Relaxed structures: YGa

A uniaxial stress strained YGa along [100]. Positive strain is tensile. The atoms and the rest of the lattice relaxed, so that the only stress is the imposed one.

YGa (Cmcm), relaxed in r2SCAN:
{"group": "Cmcm", "cell": {"a": 4.338, "b": 10.844, "c": 4.066}, "sites": [["Ga", "4c", 0, 0.4252, 0.75], ["Y", "4c", 0, 0.1385, 0.75]]}

YGa (Cmcm), relaxed in HSE06:
{"group": "Cmcm", "cell": {"a": 4.353, "b": 10.846, "c": 4.082}, "sites": [["Ga", "4c", 0, 0.4255, 0.75], ["Y", "4c", 0, 0.1384, 0.75]]}

YGa (Cmcm), relaxed in HSE12s:
{"group": "Cmcm", "cell": {"a": 4.36, "b": 10.876, "c": 4.085}, "sites": [["Ga", "4c", 0, 0.4256, 0.75], ["Y", "4c", 0, 0.1386, 0.75]]}

YGa (Cmcm), -2% uniaxial strain along [100], relaxed in r2SCAN:
{"group": "Cmcm", "cell": {"a": 4.252, "b": 10.887, "c": 4.095}, "sites": [["Ga", "4c", 0, 0.4259, 0.75], ["Y", "4c", 0, 0.1393, 0.75]]}

YGa (Cmcm), -2% uniaxial strain along [100], relaxed in PBEsol:
{"group": "Cmcm", "cell": {"a": 4.193, "b": 10.822, "c": 4.053}, "sites": [["Ga", "4c", 0, 0.4255, 0.75], ["Y", "4c", 0, 0.1409, 0.75]]}

YGa (Cmcm), -2% uniaxial strain along [100], relaxed in HSE06:
{"group": "Cmcm", "cell": {"a": 4.265, "b": 10.893, "c": 4.108}, "sites": [["Ga", "4c", 0, 0.4263, 0.75], ["Y", "4c", 0, 0.1391, 0.75]]}

YGa (Cmcm), -2% uniaxial strain along [100], relaxed in HSE12s:
{"group": "Cmcm", "cell": {"a": 4.272, "b": 10.921, "c": 4.113}, "sites": [["Ga", "4c", 0, 0.4265, 0.75], ["Y", "4c", 0, 0.1393, 0.75]]}

YGa (Cmcm), -1% uniaxial strain along [100], relaxed in r2SCAN:
{"group": "Cmcm", "cell": {"a": 4.295, "b": 10.866, "c": 4.08}, "sites": [["Ga", "4c", 0, 0.4255, 0.75], ["Y", "4c", 0, 0.1389, 0.75]]}

YGa (Cmcm), -1% uniaxial strain along [100], relaxed in PBEsol:
{"group": "Cmcm", "cell": {"a": 4.236, "b": 10.803, "c": 4.033}, "sites": [["Ga", "4c", 0, 0.425, 0.75], ["Y", "4c", 0, 0.1404, 0.75]]}

YGa (Cmcm), -1% uniaxial strain along [100], relaxed in HSE06:
{"group": "Cmcm", "cell": {"a": 4.309, "b": 10.867, "c": 4.096}, "sites": [["Ga", "4c", 0, 0.4259, 0.75], ["Y", "4c", 0, 0.1387, 0.75]]}

YGa (Cmcm), -1% uniaxial strain along [100], relaxed in HSE12s:
{"group": "Cmcm", "cell": {"a": 4.316, "b": 10.895, "c": 4.101}, "sites": [["Ga", "4c", 0, 0.4261, 0.75], ["Y", "4c", 0, 0.1389, 0.75]]}

YGa (Cmcm), +1% uniaxial strain along [100], relaxed in r2SCAN:
{"group": "Cmcm", "cell": {"a": 4.382, "b": 10.826, "c": 4.051}, "sites": [["Ga", "4c", 0, 0.4248, 0.75], ["Y", "4c", 0, 0.1382, 0.75]]}

YGa (Cmcm), +1% uniaxial strain along [100], relaxed in PBEsol:
{"group": "Cmcm", "cell": {"a": 4.322, "b": 10.772, "c": 3.994}, "sites": [["Ga", "4c", 0, 0.424, 0.75], ["Y", "4c", 0, 0.1396, 0.75]]}

YGa (Cmcm), +1% uniaxial strain along [100], relaxed in HSE06:
{"group": "Cmcm", "cell": {"a": 4.396, "b": 10.832, "c": 4.065}, "sites": [["Ga", "4c", 0, 0.425, 0.75], ["Y", "4c", 0, 0.1381, 0.75]]}

YGa (Cmcm), +1% uniaxial strain along [100], relaxed in HSE12s:
{"group": "Cmcm", "cell": {"a": 4.403, "b": 10.863, "c": 4.067}, "sites": [["Ga", "4c", 0, 0.425, 0.75], ["Y", "4c", 0, 0.1383, 0.75]]}

YGa (Cmcm), +2% uniaxial strain along [100], relaxed in r2SCAN:
{"group": "Cmcm", "cell": {"a": 4.425, "b": 10.808, "c": 4.035}, "sites": [["Ga", "4c", 0, 0.4243, 0.75], ["Y", "4c", 0, 0.1379, 0.75]]}

YGa (Cmcm), +2% uniaxial strain along [100], relaxed in PBEsol:
{"group": "Cmcm", "cell": {"a": 4.365, "b": 10.76, "c": 3.976}, "sites": [["Ga", "4c", 0, 0.4235, 0.75], ["Y", "4c", 0, 0.1393, 0.75]]}

YGa (Cmcm), +2% uniaxial strain along [100], relaxed in HSE06:
{"group": "Cmcm", "cell": {"a": 4.44, "b": 10.821, "c": 4.047}, "sites": [["Ga", "4c", 0, 0.4244, 0.75], ["Y", "4c", 0, 0.1379, 0.75]]}

YGa (Cmcm), +2% uniaxial strain along [100], relaxed in HSE12s:
{"group": "Cmcm", "cell": {"a": 4.447, "b": 10.852, "c": 4.049}, "sites": [["Ga", "4c", 0, 0.4245, 0.75], ["Y", "4c", 0, 0.1381, 0.75]]}

YGa (Cmcm), +2% uniaxial strain along [100], other dimensions held, relaxed in r2SCAN:
{"group": "Cmcm", "cell": {"a": 4.425, "b": 10.843, "c": 4.066}, "sites": [["Ga", "4c", 0, 0.4246, 0.75], ["Y", "4c", 0, 0.1377, 0.75]]}

YGa (Cmcm), +2% uniaxial strain along [100], other dimensions held, relaxed in PBEsol:
{"group": "Cmcm", "cell": {"a": 4.365, "b": 10.788, "c": 4.013}, "sites": [["Ga", "4c", 0, 0.4238, 0.75], ["Y", "4c", 0, 0.1391, 0.75]]}

YGa (Cmcm), +2% uniaxial strain along [100], other dimensions held, relaxed in HSE06:
{"group": "Cmcm", "cell": {"a": 4.44, "b": 10.846, "c": 4.083}, "sites": [["Ga", "4c", 0, 0.4249, 0.75], ["Y", "4c", 0, 0.1376, 0.75]]}

YGa (Cmcm), +2% uniaxial strain along [100], other dimensions held, relaxed in HSE12s:
{"group": "Cmcm", "cell": {"a": 4.447, "b": 10.876, "c": 4.086}, "sites": [["Ga", "4c", 0, 0.4249, 0.75], ["Y", "4c", 0, 0.1378, 0.75]]}
